Tetragonal Mg2Pt9Pd from first principles

Mg2Pt9Pd was built from Mg2Pt9Ni (P4/mmm) by replacing Ni by Ru, then replacing Ru by Pd.

Method
Structure relaxed by r2SCAN in a DFT program. Relaxed separately: the hybrid HSE06, PBEsol and the machine-learned potential PET-OMat-S.

Computing times, on virtual CPUs of a shared AMD EPYC server
Method | k-points | One run
r2SCAN | 8×8×3 | 50 s on 1 CPU
PBEsol | 8×8×3 | 35 s on 1 CPU
HSE06 | 8×8×3 | 59 s on 8 CPUs
PET-OMat-S | n/a | under 1 s on 1 CPU
One run is the wall time to compute the 12-atom cell from scratch, at fixed geometry with those k-points, plus any analysis of its bands, orbitals and charges, which differs between methods.

HSE06 tends to make a metal's bands too wide and its moments too large, so a GGA is often nearer to measurement. The density of states is a broadened average over interpolated bands, and can be 20% or more from the value at the Fermi level itself.

Properties
Formation energy (eV/atom): r2SCAN gives −0.447, HSE06 gives −0.491, PBEsol gives −0.405, PET-OMat-S gives −0.416
Volume per atom (Å³): r2SCAN gives 15.14, HSE06 gives 15.02, PBEsol gives 14.91, PET-OMat-S gives 15.49
Bulk modulus (GPa): r2SCAN gives 221, HSE06 gives 222, PBEsol gives 231, PET-OMat-S gives 192
Density of states within 0.4 eV of E_F (states/eV per atom): r2SCAN gives 0.82, HSE06 gives 0.63, PBEsol gives 0.86
Shear modulus (GPa): r2SCAN gives 83, HSE06 gives 78, PBEsol gives 90, PET-OMat-S gives 68
Debye temperature from elasticity (K): r2SCAN gives 294, HSE06 gives 285, PBEsol gives 305, PET-OMat-S gives 268

It has no band gap in r2SCAN, and the states at the Fermi level are mainly Pt d. It has none in HSE06 either.

Stability
At 0 K, PBEsol finds no imaginary vibration at the zone centre.

Structure
data_Mg2Pt9Pd
_symmetry_space_group_name_H-M 'P4/mmm'
_symmetry_Int_Tables_number 123
_cell_length_a 3.922
_cell_length_b 3.922
_cell_length_c 11.815
_cell_angle_alpha 90
_cell_angle_beta 90
_cell_angle_gamma 90
loop_
_atom_site_label
_atom_site_fract_x
_atom_site_fract_y
_atom_site_fract_z
Mg1 0 0 0.3338
Pd1 0 0 0
Pt1 0.5 0.5 0
Pt2 0 0.5 0.5
Pt3 0.5 0.5 0.3342
Pt4 0 0.5 0.1684